Relaxed structures: WSe2

A second layer was laid on a sheet of WSe2, in different stackings. The atoms and the in-plane lattice relaxed, and the threefold axis kept the layers from sliding.

A sheet of WSe2, relaxed in PBE+D3(BJ) (GPAW):
3
Lattice="3.2833 0 0 -1.6416 2.8434 0 0 0 16.3673" pbc="T T F"
Se 0 1.896 6.498
W 1.642 0.948 8.184
Se 0 1.896 9.87

A sheet of WSe2, two layers, parallel, Se over Se, relaxed in PBE+D3(BJ) (GPAW):
6
Lattice="3.2802 0 0 -1.6401 2.8408 0 0 0 23.4023" pbc="T T F"
Se 0 0 6.504
W 0 1.894 8.191
Se 0 0 9.876
Se 0 0 13.526
W 0 1.894 15.212
Se 0 0 16.898

A sheet of WSe2, two layers, parallel, Se over W, relaxed in PBE+D3(BJ) (GPAW):
6
Lattice="3.2824 0 0 -1.6412 2.8426 0 0 0 22.7023" pbc="T T F"
Se 0 0 6.464
W 0 1.895 8.15
Se 0 0 9.834
Se 0 1.895 12.869
W 1.641 0.948 14.552
Se 0 1.895 16.238

A sheet of WSe2, two layers, turned 180°, Se over Se, relaxed in PBE+D3(BJ) (GPAW):
6
Lattice="3.2801 0 0 -1.6401 2.8407 0 0 0 23.4023" pbc="T T F"
Se 0 0 6.521
W 0 1.894 8.208
Se 0 0 9.893
Se 0 0 13.509
W 1.64 0.947 15.195
Se 0 0 16.881

A sheet of WSe2, two layers, turned 180°, Se over a hollow, relaxed in PBE+D3(BJ) (GPAW):
6
Lattice="3.2838 0 0 -1.6419 2.8439 0 0 0 22.7023" pbc="T T F"
Se 0 0 6.418
W 0 1.896 8.104
Se 0 0 9.786
Se 1.642 0.948 12.917
W 0 1.896 14.599
Se 1.642 0.948 16.284
